Cs2KCoO3 (P21/c)

The starting structure is that of Cs3FeO3 (P21/c), with Fe replaced by Co, and the Cs on one of its sites replaced by K.

VASP relaxed the atoms and the lattice in PBE+U, with PBE PAW potentials (O, K_sv, Co, Cs_sv), a 520 eV cutoff, Gaussian smearing of 0.05 eV, U = 3.32 eV on Co d and 3×2×3 k-points along the computed cell's own vectors. r2SCAN was run once at that geometry, with no U, from the same starting spins. The spins are collinear and spin–orbit coupling is left out, so no moment has an orbital part. An atom's moment is the part within a sphere round it, so the atoms' moments needn't add up to the cell's. In a test, such moments on V to Ni lay typically 0.2 to 0.4 μB from measured ordered moments. In a test, a search of spin orders like the one below ended with antiparallel spins for three in four known antiferromagnets, and with parallel ones for seven in eight ferromagnets.

Computing times, on virtual CPUs of a shared Intel Xeon server
Method | k-points | Work | Runs | Total CPU time
PBE+U (VASP) | 3×2×3 | 1 cell of 28 atoms, relaxed | 18 | 23 h
r2SCAN (VASP) | 3×2×3 | 1 cell of 28 atoms, fixed geometry | 1 | 2.8 h
A total includes any relaxation, mostly from another method's geometry, and further runs for band edges, spin states, other properties or references, whose cells and meshes can differ.

The atoms moved far, or the cell changed much in shape, as it relaxed. So its bonds may not be those of the starting structure. The PBE+U formation energy is against the pure elements, each relaxed by the same method but with no U on Co. It includes the fitted corrections of Wang et al. (2021) that the Materials Project uses: −0.687 eV for each O and −1.638 eV for each Co. In a test on known compounds, such values lay typically 0.05 eV per atom from measured enthalpies, and over 0.18 in one case of ten. It doesn't show whether the crystal is stable against other compounds.

The crystal is monoclinic (P21/c). Its 28-atom cell in JSON:
{"lattice_angstrom": [[7.4356, 0.0, -0.1791], [0.0, 10.9254, 0.0], [-2.1939, 0.0, 7.9732]], "species": ["O", "O", "O", "O", "O", "O", "O", "O", "O", "O", "O", "O", "K", "K", "K", "K", "Co", "Co", "Co", "Co", "Cs", "Cs", "Cs", "Cs", "Cs", "Cs", "Cs", "Cs"], "fractional": [[0.6067, 0.4757, 0.8935], [0.3933, 0.9757, 0.6065], [0.3933, 0.5243, 0.1065], [0.6067, 0.0243, 0.3935], [0.743, 0.8044, 0.6475], [0.257, 0.3044, 0.8525], [0.257, 0.1956, 0.3525], [0.743, 0.6956, 0.1475], [0.2046, 0.579, 0.7208], [0.7954, 0.079, 0.7792], [0.7954, 0.421, 0.2792], [0.2046, 0.921, 0.2208], [0.5168, 0.7204, 0.8201], [0.4832, 0.2204, 0.6799], [0.4832, 0.2796, 0.1799], [0.5168, 0.7796, 0.3201], [0.6675, 0.9632, 0.6323], [0.3325, 0.4632, 0.8677], [0.3325, 0.0368, 0.3677], [0.6675, 0.5368, 0.1323], [0.0635, 0.8026, 0.4975], [0.9365, 0.3026, 0.0025], [0.9365, 0.1974, 0.5025], [0.0635, 0.6974, 0.9975], [0.7916, 0.5329, 0.6062], [0.2084, 0.0329, 0.8938], [0.2084, 0.4671, 0.3938], [0.7916, 0.9671, 0.1062]]}

Spin moments in μB, in the same order of atoms:
PBE+U: −0.28 0.28 −0.28 0.28 0.26 −0.26 0.26 −0.26 −0.26 0.26 −0.26 0.26 0.00 0.00 0.00 0.00 2.92 −2.92 2.92 −2.92 0.00 0.00 0.00 0.00 0.00 0.00 0.00 0.00
r2SCAN: −0.32 0.32 −0.32 0.32 0.30 −0.30 0.30 −0.30 −0.29 0.29 −0.29 0.29 0.00 0.00 0.00 0.00 2.86 −2.86 2.86 −2.86 0.00 0.00 0.00 0.00 0.00 0.00 0.00 0.00

Net spin moment of the 28-atom cell: PBE+U gives 0.00 μB, r2SCAN gives 0.00 μB
Formation energy: PBE+U gives −1.489 eV/atom
Volume: PBE+U gives 22.98 Å³ per atom

In PBE+U the state given has antiparallel spins that cancel, and a gap at the computed k-points. Its spins started with sizes of 0.6 μB on Co. The crystal was first relaxed from a start with parallel spins, and two other patterns of signs were then tried at that geometry. The lower lay 1 meV per atom of Co below the first state, so it was relaxed in its turn and is the one given. The first had parallel spins, with a net moment of 16.00 μB for this cell. So small a difference leaves the true order open. The relaxation kept the symmetry of the atoms and their starting spins. Any distortions of under 0.02 Å were then averaged out.